Computed properties of CoPtAl2 (P2/m)

The starting structure is that of CoAl (Pm-3m), with 1/2 of the Co replaced by Pt in one ordered arrangement.

Method
The geometry is from PBEsol (VASP, 450 eV cutoff) under symmetry constraints.

Computing times, on virtual CPUs of a shared server
Method | k-points | One run
PBEsol (VASP) | 5×10×4 | 3.7 min on 2 CPUs
r2SCAN (VASP) | 5×10×4 | 5.2 min on 8 CPUs
One run is the wall time to compute the 12-atom cell from scratch, at fixed geometry with those k-points, plus any analysis of its bands, orbitals and charges, which differs between methods.

The density of states is a broadened average over interpolated bands, and can be 20% or more from the value at the Fermi level itself. The properties listed below are for a state with no moment on Co. The k-mesh alone can make changes of about 3% in the density of states, so its trend here is hardly resolved.

Structure
The crystal is monoclinic (P2/m). Its primitive cell in extended XYZ format, in Å:
12
Lattice="6.2828 0 -0.0017 0 3.2476 0 -2.493 0 7.5401" pbc="T T T"
Al -1.812 0 5.791
Al 1.917 0 0.543
Al 5.602 0 1.748
Al 3.171 0 3.033
Al 0.619 0 4.505
Al 1.873 0 6.995
Co 0 1.624 0
Co 0.037 1.624 6.297
Co 3.753 1.624 1.241
Pt 1.251 1.624 2.477
Pt -1.246 1.624 3.77
Pt 2.539 1.624 5.062

Properties
Formation energy (eV/atom): PBEsol gives −0.772
Volume per atom (Å³): PBEsol gives 12.82
Density of states within 0.4 eV of E_F (states/eV per atom): PBEsol gives 0.43

It has no band gap in PBEsol, and the states at the Fermi level are mainly Co d. The machine-learned potential PET-OMat-S has no result, as it relaxes the parent to another structure. The force field EAM has no result, as it relaxes the parent to another structure.